Computed properties of Ti3PdNi2 (P4/mmm)

The starting structure is a calculated one from the Alexandria database (agm005771275).

How was it computed?
We optimised the atoms and lattice with plane-wave r2SCAN in our DFT code, keeping the symmetry. We then ran the hybrid HSE06 (our DFT code) on the result. For comparison we relaxed it with PBEsol (our DFT code) and the machine-learned potential PET-OMat-S.

Computing times, on virtual CPUs of a shared AMD EPYC server
Method | k-points | One run
r2SCAN (our DFT code) | 13×13×4 | 40 s on 1 CPU
r2SCAN (VASP) | 13×13×4 | not given
PBEsol (our DFT code) | 13×13×4 | 30 s on 1 CPU
r2SCAN+rVV10 (our DFT code) | 13×13×4 | 67 s on 1 CPU
rMS-RPBEl (VASP) | 13×13×4 | not given
HSE06 (our DFT code) | 12×12×4 | 41 s on 6 CPUs
HSEsol (our DFT code) | 12×12×4 | 39 s on 6 CPUs
PET-OMat-S | n/a | under 1 s on 1 CPU
One run is the wall time to compute the 6-atom cell from scratch, at fixed geometry with those k-points, plus any analysis of its bands, orbitals and charges, which differs between methods.

The properties listed below are for a state with no moment on Ni. HSE06 tends to make a metal's bands too wide and its moments too large, so a GGA is often nearer to measurement. The density of states is a broadened average over interpolated bands, and can be 20% or more from the value at the Fermi level itself.

Where are the atoms?
{"space_group": "P4/mmm (No. 123)", "abc_angstrom": [2.88, 2.88, 10.137], "angles": [90, 90, 90], "sites": [["Ti", "1a", 0, 0, 0], ["Ti", "2g", 0, 0, 0.3136], ["Ni", "2h", 0.5, 0.5, 0.1481], ["Pd", "1d", 0.5, 0.5, 0.5]]}

What is known of its stability?
At 0 K, PBEsol finds no imaginary vibration at the zone centre, though PET-OMat-S finds it unstable, with imaginary vibration in a supercell of 24 atoms (down to 29i cm⁻¹).

What does the calculation predict?
Formation energy (eV/atom): r2SCAN gives −0.390, PBEsol gives −0.423, PET-OMat-S gives −0.408
Volume per atom (Å³): r2SCAN gives 14.01, PBEsol gives 13.65, PET-OMat-S gives 14.26
Bulk modulus (GPa): PBEsol gives 169, PET-OMat-S gives 140
Density of states at E_F (states/eV per atom): r2SCAN gives 1.31, HSE06 gives 0.95, PBEsol gives 1.30
Shear modulus (GPa): PBEsol gives 39, PET-OMat-S gives 22
Debye temperature from elasticity (K): PBEsol gives 321, PET-OMat-S gives 248

It has no band gap in r2SCAN. It has none in HSE06 or HSEsol either.